Relaxed structures: AgNCO

One point defect at a time was put into AgNCO: N-on-C antisite; N vacancy; Ag interstitial. The perfect cell has 32 atoms. Its lattice was held, and the atoms relaxed.

AgNCO (Cmcm), relaxed in r2SCAN+D3(BJ):
{"group": "Cmcm", "cell": {"a": 3.698, "b": 10.922, "c": 5.822}, "sites": [["Ag", "4a", 0, 0, 0], ["C", "4c", 0, 0.1451, 0.25], ["N", "4c", 0, 0.2527, 0.25], ["O", "4c", 0, 0.3653, 0.25]]}

AgNCO (Cmcm), relaxed in r2SCAN+D3(BJ)-ATM:
{"group": "Cmcm", "cell": {"a": 3.784, "b": 10.866, "c": 5.806}, "sites": [["Ag", "4a", 0, 0, 0], ["C", "4c", 0, 0.1462, 0.75], ["N", "4c", 0, 0.2544, 0.75], ["O", "4c", 0, 0.3676, 0.75]]}

A neutral N-on-C antisite in AgNCO (Cmcm), 32-atom cell, relaxed in r2SCAN+D3(BJ):
32
Lattice="5.5468 -5.4608 0 1.8489 5.4608 5.8224 -1.8489 -5.4608 5.8224" pbc="T T T"
N 1.505 -3.243 1.456
O 1.393 -2.061 1.456
Ag 3.485 -0.13 2.836
Ag 0.257 0.318 2.887
C 3.536 -1.914 3.99
N 3.549 -3.087 4.082
O 3.595 -4.317 4.178
O 0.234 -3.651 4.296
N 0.213 -2.425 4.341
C 0.215 -1.246 4.348
O 2.083 1.81 4.437
N 2.062 3.036 4.392
C 1.687 -7.375 4.744
Ag 3.445 -0.418 5.556
Ag -1.592 -5.143 5.846
Ag 0.231 0.301 5.828
Ag 1.636 -5.59 5.898
C 3.91 -9.028 7.278
N 3.905 -7.85 7.278
O 3.887 -6.624 7.278
C 1.731 -3.973 7.278
C 5.673 -3.59 7.278
N 1.878 -2.805 7.278
N 5.494 -2.424 7.278
O 2.022 -1.578 7.278
O 5.299 -1.208 7.278
N 3.436 1.072 7.278
Ag 0.231 0.301 8.728
Ag 3.445 -0.418 9
C 0.215 -1.246 10.207
O 3.595 -4.317 10.378
N 3.549 -3.087 10.474

A neutral N-on-C antisite in AgNCO (Cmcm), 32-atom cell, relaxed in rVV10:
32
Lattice="5.5885 -5.5211 0 1.8628 5.5211 5.9522 -1.8628 -5.5211 5.9522" pbc="T T T"
N 1.549 -3.285 1.488
O 1.337 -2.1 1.488
Ag 3.461 -0.093 2.892
Ag 0.209 0.292 2.955
C 3.542 -1.879 4.074
N 3.578 -3.059 4.181
O 3.645 -4.305 4.303
O 0.211 -3.708 4.361
N 0.186 -2.466 4.427
C 0.18 -1.277 4.45
N 2.048 3.055 4.501
O 2.074 1.813 4.567
C 1.679 -7.4 4.855
Ag 3.614 -0.395 5.682
Ag 1.598 -5.614 6.037
Ag -1.654 -5.229 5.973
Ag 0.205 0.261 5.965
C 3.89 -9.175 7.44
N 3.889 -7.986 7.44
O 3.88 -6.744 7.44
C 1.736 -3.985 7.44
C 5.712 -3.687 7.44
N 1.924 -2.812 7.44
N 5.558 -2.509 7.44
O 2.112 -1.576 7.44
O 5.392 -1.269 7.44
N 3.598 1.09 7.44
Ag 0.205 0.261 8.915
Ag 3.614 -0.395 9.198
C 0.18 -1.277 10.43
O 3.645 -4.305 10.577
N 3.578 -3.059 10.7

A neutral N-on-C antisite in AgNCO (Cmcm), 32-atom cell, relaxed in r2SCAN+D3(BJ)-ATM:
32
Lattice="5.6757 -5.4328 0 1.8919 5.4328 5.8061 -1.8919 -5.4328 5.8061" pbc="T T T"
N 1.539 -3.205 1.452
O 1.434 -2.02 1.452
Ag 3.56 -0.125 2.829
Ag 0.256 0.319 2.887
C 3.611 -1.912 3.98
N 3.633 -3.085 4.069
O 3.684 -4.315 4.162
O 0.228 -3.66 4.286
N 0.218 -2.433 4.332
C 0.228 -1.255 4.341
O 2.12 1.773 4.423
N 2.11 3 4.377
C 1.719 -7.345 4.729
Ag 3.55 -0.414 5.545
Ag -1.636 -5.114 5.822
Ag 0.24 0.296 5.815
Ag 1.668 -5.558 5.88
C 4.002 -8.975 7.258
N 3.991 -7.797 7.258
O 3.968 -6.572 7.258
C 1.759 -3.938 7.258
C 5.811 -3.562 7.258
N 1.918 -2.771 7.258
N 5.62 -2.398 7.258
O 2.078 -1.546 7.258
O 5.414 -1.185 7.258
N 3.511 1.081 7.258
Ag 0.24 0.296 8.7
Ag 3.55 -0.414 8.97
C 0.228 -1.255 10.174
O 3.684 -4.315 10.354
N 3.633 -3.085 10.447

A neutral N vacancy in AgNCO (Cmcm), 32-atom cell, spin-polarized, relaxed in r2SCAN+D3(BJ):
31
Lattice="5.5468 -5.4608 0 1.8489 5.4608 5.8224 -1.8489 -5.4608 5.8224" pbc="T T T"
O 1.695 -3.039 1.456
Ag 3.45 -0.208 2.879
Ag 0.154 0.303 2.853
C 3.551 -1.826 4.244
N 3.592 -2.998 4.314
C 0.218 -1.251 4.278
O 1.964 1.819 4.299
O 3.65 -4.224 4.377
O 0.115 -3.641 4.434
N 0.159 -2.424 4.353
N 2.008 3.036 4.38
C 1.702 -7.287 4.49
Ag 3.44 -0.193 5.693
Ag 0.307 0.261 5.826
Ag 1.601 -5.669 5.854
Ag -1.695 -5.158 5.88
C 3.782 -9.02 7.278
N 3.821 -7.845 7.278
O 3.834 -6.619 7.278
C 1.646 -4.1 7.278
C 5.715 -3.627 7.278
N 1.734 -2.928 7.278
N 5.592 -2.457 7.278
O 1.817 -1.706 7.278
O 5.463 -1.234 7.278
C 3.435 1.254 7.278
Ag 0.307 0.261 8.73
Ag 3.44 -0.193 8.863
O 3.65 -4.224 10.179
N 3.592 -2.998 10.242
C 0.218 -1.251 10.278

A neutral N vacancy in AgNCO (Cmcm), 32-atom cell, spin-polarized, relaxed in r2SCAN+D3(BJ)-ATM:
31
Lattice="5.6757 -5.4328 0 1.8919 5.4328 5.8061 -1.8919 -5.4328 5.8061" pbc="T T T"
O 1.714 -3.001 1.452
Ag 3.548 -0.2 2.872
Ag 0.15 0.299 2.852
C 3.624 -1.822 4.232
N 3.674 -2.994 4.301
N 0.163 -2.434 4.345
C 0.228 -1.261 4.272
O 2.001 1.781 4.287
O 3.74 -4.219 4.362
O 0.109 -3.652 4.422
N 2.055 2.999 4.364
Ag 3.519 -0.19 5.681
Ag 1.656 -5.632 5.837
Ag 0.313 0.259 5.81
Ag -1.742 -5.134 5.857
C 3.879 -8.97 7.258
N 3.912 -7.795 7.258
O 3.923 -6.569 7.258
C 1.689 -4.06 7.258
C 5.859 -3.597 7.258
N 1.772 -2.888 7.258
N 5.73 -2.427 7.258
O 1.854 -1.665 7.258
O 5.593 -1.206 7.258
C 3.512 1.261 7.258
Ag 0.313 0.259 8.706
Ag 3.519 -0.19 8.834
O 3.74 -4.219 10.153
N 3.674 -2.994 10.214
C 0.228 -1.261 10.243
C 3.624 -1.822 10.283

A neutral Ag interstitial in AgNCO (Cmcm), 32-atom cell, relaxed in r2SCAN+D3(BJ):
33
Lattice="5.5468 -5.4608 0 1.8489 5.4608 5.8224 -1.8489 -5.4608 5.8224" pbc="T T T"
N 1.646 -2.989 1.335
C 5.367 -3.717 1.354
O 1.516 -1.775 1.452
Ag 3.39 -0.286 2.584
Ag 5.63 -5.212 2.875
O 1.262 -3.257 4.111
C 3.723 -1.676 4.116
O 1.879 1.519 4.23
N 0.675 -2.237 4.324
N 4.019 -2.764 4.433
N 1.714 2.732 4.4
C 0.125 -1.202 4.536
C 1.548 3.887 4.549
Ag 3.515 -6.147 4.831
O 4.364 -3.894 4.762
Ag 0.683 -5.61 5.411
Ag 3.66 -0.09 5.542
Ag 7.034 0.084 5.888
Ag 0.569 0.095 6.251
C 1.336 -4.208 6.991
N 1.68 -3.084 7.047
O 2.025 -1.903 7.063
C 3.599 1.301 7.108
N 3.647 -8.01 7.258
O 3.772 -6.784 7.299
O 5.481 -1.416 7.482
N 5.685 -2.633 7.568
C 5.876 -3.788 7.67
Ag 3.387 -0.305 8.562
Ag 0.604 0.105 9.135
O 3.474 -4.235 9.847
N 3.534 -3.023 9.998
C 3.632 -1.854 10.159

A neutral Ag interstitial in AgNCO (Cmcm), 32-atom cell, relaxed in rVV10:
33
Lattice="5.5885 -5.5211 0 1.8628 5.5211 5.9522 -1.8628 -5.5211 5.9522" pbc="T T T"
N 1.679 -3.047 1.345
C 5.385 -3.769 1.374
O 1.558 -1.817 1.46
Ag 3.479 -0.377 2.653
Ag 5.63 -5.239 2.922
O 1.254 -3.29 4.216
C 3.825 -1.764 4.2
O 1.784 1.547 4.336
N 0.694 -2.229 4.39
N 1.679 2.787 4.47
C 0.178 -1.158 4.571
C 1.553 3.961 4.581
N 3.939 -2.793 4.774
Ag 3.594 -6.136 4.867
O 4.064 -3.837 5.431
Ag 0.714 -5.645 5.518
Ag 3.708 -0.052 5.587
Ag 7.092 0.079 5.996
Ag 0.616 0.082 6.367
C 1.322 -4.311 7.233
O 2.022 -1.978 7.226
C 3.636 1.29 7.233
N 3.667 -8.112 7.348
O 3.798 -6.871 7.344
N 1.663 -3.172 7.257
O 5.529 -1.481 7.555
N 5.782 -2.698 7.7
C 6.008 -3.853 7.84
Ag 3.465 -0.318 8.702
Ag 0.625 0.108 9.322
O 3.538 -4.241 10.064
N 3.61 -3.011 10.196
C 3.718 -1.83 10.332

A neutral Ag interstitial in AgNCO (Cmcm), 32-atom cell, relaxed in r2SCAN+D3(BJ)-ATM:
33
Lattice="5.6757 -5.4328 0 1.8919 5.4328 5.8061 -1.8919 -5.4328 5.8061" pbc="T T T"
C 5.503 -3.698 1.343
N 1.666 -2.938 1.337
O 1.577 -1.72 1.459
Ag 3.507 -0.293 2.583
Ag 5.727 -5.199 2.859
O 1.362 -3.22 4.127
C 3.83 -1.675 4.128
O 1.864 1.47 4.213
N 0.721 -2.229 4.318
N 4.125 -2.764 4.441
N 1.753 2.692 4.366
C 0.113 -1.222 4.514
C 1.637 3.854 4.5
Ag 3.627 -6.185 4.756
O 4.453 -3.901 4.762
Ag 0.746 -5.574 5.392
Ag 3.655 -0.074 5.522
Ag 7.271 0.074 5.85
Ag 0.51 0.093 6.232
C 1.361 -4.172 6.994
N 1.68 -3.041 7.062
O 1.995 -1.85 7.086
C 3.626 1.321 7.086
N 3.72 -7.962 7.225
O 3.825 -6.733 7.255
O 5.609 -1.396 7.415
N 5.82 -2.609 7.532
C 6.02 -3.76 7.665
Ag 3.487 -0.299 8.526
Ag 0.694 0.101 9.105
O 3.54 -4.232 9.884
N 3.621 -3.019 9.992
C 3.731 -1.845 10.112
